Relaxed structures: Ba2NbSnO6

Hydrostatic pressure was applied to Ba2NbSnO6. The atoms and the lattice relaxed at each pressure.

Ba2NbSnO6 (P4/mmm), relaxed in r2SCAN (VASP):
{"group": "P4/mmm", "cell": {"a": 4.149, "c": 8.285}, "sites": [["Ba", "2h", 0.5, 0.5, 0.2479], ["Nb", "1a", 0, 0, 0], ["O", "2e", 0, 0.5, 0.5], ["O", "2f", 0, 0.5, 0], ["O", "2g", 0, 0, 0.2404], ["Sn", "1b", 0, 0, 0.5]]}

Ba2NbSnO6 (P4/mmm), relaxed in PBEsol (SIESTA):
{"group": "P4/mmm", "cell": {"a": 4.16, "c": 8.357}, "sites": [["Ba", "2h", 0.5, 0.5, 0.2516], ["Nb", "1a", 0, 0, 0], ["O", "2e", 0, 0.5, 0.5], ["O", "2f", 0, 0.5, 0], ["O", "2g", 0, 0, 0.2338], ["Sn", "1b", 0, 0, 0.5]]}

Ba2NbSnO6 (P4/mmm), at 5 GPa, relaxed in PBE (VASP):
{"group": "P4/mmm", "cell": {"a": 4.141, "c": 8.283}, "sites": [["Ba", "2h", 0.5, 0.5, 0.2489], ["Nb", "1a", 0, 0, 0], ["O", "2e", 0, 0.5, 0.5], ["O", "2f", 0, 0.5, 0], ["O", "2g", 0, 0, 0.2379], ["Sn", "1b", 0, 0, 0.5]]}

Ba2NbSnO6 (P4/mmm), at 5 GPa, relaxed in r2SCAN (VASP):
{"group": "P4/mmm", "cell": {"a": 4.089, "c": 8.209}, "sites": [["Ba", "2h", 0.5, 0.5, 0.249], ["Nb", "1a", 0, 0, 0], ["O", "2e", 0, 0.5, 0.5], ["O", "2f", 0, 0.5, 0], ["O", "2g", 0, 0, 0.2459], ["Sn", "1b", 0, 0, 0.5]]}

Ba2NbSnO6 (P4/mmm), at 5 GPa, relaxed in PBEsol (SIESTA):
{"group": "P4/mmm", "cell": {"a": 4.107, "c": 8.226}, "sites": [["Ba", "2h", 0.5, 0.5, 0.25], ["Nb", "1a", 0, 0, 0], ["O", "2e", 0, 0.5, 0.5], ["O", "2f", 0, 0.5, 0], ["O", "2g", 0, 0, 0.2388], ["Sn", "1b", 0, 0, 0.5]]}

Ba2NbSnO6 (P4/mmm), at 10 GPa, relaxed in PBE (VASP):
{"group": "P4/mmm", "cell": {"a": 4.082, "c": 8.198}, "sites": [["Ba", "2h", 0.5, 0.5, 0.249], ["Nb", "1a", 0, 0, 0], ["O", "2e", 0, 0.5, 0.5], ["O", "2f", 0, 0.5, 0], ["O", "2g", 0, 0, 0.2435], ["Sn", "1b", 0, 0, 0.5]]}

Ba2NbSnO6 (P4/mmm), at 10 GPa, relaxed in r2SCAN (VASP):
{"group": "P4/mmm", "cell": {"a": 4.044, "c": 8.145}, "sites": [["Ba", "2h", 0.5, 0.5, 0.249], ["Nb", "1a", 0, 0, 0], ["O", "2e", 0, 0.5, 0.5], ["O", "2f", 0, 0.5, 0], ["O", "2g", 0, 0, 0.249], ["Sn", "1b", 0, 0, 0.5]]}

Ba2NbSnO6 (P4/mmm), at 10 GPa, relaxed in PBEsol (SIESTA):
{"group": "P4/mmm", "cell": {"a": 4.058, "c": 8.147}, "sites": [["Ba", "2h", 0.5, 0.5, 0.2496], ["Nb", "1a", 0, 0, 0], ["O", "2e", 0, 0.5, 0.5], ["O", "2f", 0, 0.5, 0], ["O", "2g", 0, 0, 0.243], ["Sn", "1b", 0, 0, 0.5]]}

Ba2NbSnO6 (P4/mmm), at 15 GPa, relaxed in PBE (VASP):
{"group": "P4/mmm", "cell": {"a": 4.041, "c": 8.127}, "sites": [["Ba", "2h", 0.5, 0.5, 0.249], ["Nb", "1a", 0, 0, 0], ["O", "2e", 0, 0.5, 0.5], ["O", "2f", 0, 0.5, 0], ["O", "2g", 0, 0, 0.2462], ["Sn", "1b", 0, 0, 0.5]]}

Ba2NbSnO6 (P4/mmm), at 15 GPa, relaxed in r2SCAN (VASP):
{"group": "P4/mmm", "cell": {"a": 4.011, "c": 8.084}, "sites": [["Ba", "2h", 0.5, 0.5, 0.2489], ["Nb", "1a", 0, 0, 0], ["O", "2e", 0, 0.5, 0.5], ["O", "2f", 0, 0.5, 0], ["O", "2g", 0, 0, 0.2499], ["Sn", "1b", 0, 0, 0.5]]}

Ba2NbSnO6 (P4/mmm), at 15 GPa, relaxed in PBEsol (SIESTA):
{"group": "P4/mmm", "cell": {"a": 4.022, "c": 8.078}, "sites": [["Ba", "2h", 0.5, 0.5, 0.2495], ["Nb", "1a", 0, 0, 0], ["O", "2e", 0, 0.5, 0.5], ["O", "2f", 0, 0.5, 0], ["O", "2g", 0, 0, 0.2449], ["Sn", "1b", 0, 0, 0.5]]}
